Relaxed structures: BiSb3SeTe5

In BiSb3SeTe5, one Se atom in 4 was replaced by P, S or Br. All runs used one cell of 40 atoms, in which the atoms and the lattice relaxed.

P substituting for Se in BiSb3SeTe5 (R3m), 1 in 4, relaxed in PBE+D3(BJ):
{"group": "R3m", "cell": {"a": 8.461, "c": 59.344}, "sites": [["Bi", "3a", 0, 0, 0.7977], ["Bi", "9b", 0.0142, 0.5071, 0.7953], ["P", "3a", 0, 0, 0.1038], ["Sb", "3a", 0, 0, 0.1999], ["Sb", "3a", 0, 0, 0.3017], ["Sb", "3a", 0, 0, 0.7029], ["Sb", "9b", 0, 0.5, 0.7017], ["Sb", "9b", 0.0036, 0.5018, 0.1982], ["Sb", "9b", 0.167, 0.334, 0.6347], ["Se", "9b", 0.1683, 0.3366, 0.4374], ["Te", "3a", 0, 0, 0.0012], ["Te", "3a", 0, 0, 0.3972], ["Te", "3a", 0, 0, 0.4991], ["Te", "3a", 0, 0, 0.6055], ["Te", "3a", 0, 0, 0.8943], ["Te", "9b", 0.1667, 0.3334, 0.9387], ["Te", "9b", 0.1673, 0.3346, 0.3347], ["Te", "9b", 0.1675, 0.3351, 0.2282], ["Te", "9b", 0.1677, 0.3354, 0.832], ["Te", "9b", 0.1689, 0.3378, 0.7311]]}

S substituting for Se in BiSb3SeTe5 (R3m), 1 in 4, relaxed in PBE+D3(BJ):
{"group": "R3m", "cell": {"a": 8.513, "c": 59.214}, "sites": [["Bi", "3a", 0, 0, 0.797], ["Bi", "9b", 0.0043, 0.5022, 0.797], ["S", "3a", 0, 0, 0.1074], ["Sb", "3a", 0, 0, 0.1989], ["Sb", "3a", 0, 0, 0.3016], ["Sb", "3a", 0, 0, 0.7019], ["Sb", "9b", 0, 0.5, 0.3013], ["Sb", "9b", 0.0002, 0.5001, 0.7011], ["Sb", "9b", 0.0006, 0.5003, 0.1989], ["Se", "9b", 0.1669, 0.3338, 0.438], ["Te", "3a", 0, 0, 0.0008], ["Te", "3a", 0, 0, 0.3966], ["Te", "3a", 0, 0, 0.498], ["Te", "3a", 0, 0, 0.6054], ["Te", "3a", 0, 0, 0.8945], ["Te", "9b", 0.0001, 0.5, 0.4987], ["Te", "9b", 0.1668, 0.3336, 0.2279], ["Te", "9b", 0.1669, 0.3339, 0.9388], ["Te", "9b", 0.1672, 0.3343, 0.3343], ["Te", "9b", 0.1681, 0.3362, 0.7301]]}

Br substituting for Se in BiSb3SeTe5 (R3m), 1 in 4, relaxed in PBE+D3(BJ):
{"group": "R3m", "cell": {"a": 8.582, "c": 59.057}, "sites": [["Bi", "3a", 0, 0, 0.7971], ["Bi", "9b", 0.173, 0.3461, 0.1325], ["Br", "3a", 0, 0, 0.1045], ["Sb", "3a", 0, 0, 0.1987], ["Sb", "3a", 0, 0, 0.3009], ["Sb", "3a", 0, 0, 0.6997], ["Sb", "9b", 0.0003, 0.5001, 0.3009], ["Sb", "9b", 0.1669, 0.3337, 0.0337], ["Sb", "9b", 0.1688, 0.3376, 0.534], ["Se", "9b", 0.0038, 0.5019, 0.1057], ["Te", "3a", 0, 0, 0], ["Te", "3a", 0, 0, 0.3957], ["Te", "3a", 0, 0, 0.4987], ["Te", "3a", 0, 0, 0.6051], ["Te", "3a", 0, 0, 0.8961], ["Te", "9b", 0.0007, 0.5004, 0.9999], ["Te", "9b", 0.0021, 0.5011, 0.895], ["Te", "9b", 0.0024, 0.5012, 0.4992], ["Te", "9b", 0.0037, 0.5018, 0.3952], ["Te", "9b", 0.167, 0.334, 0.9383]]}
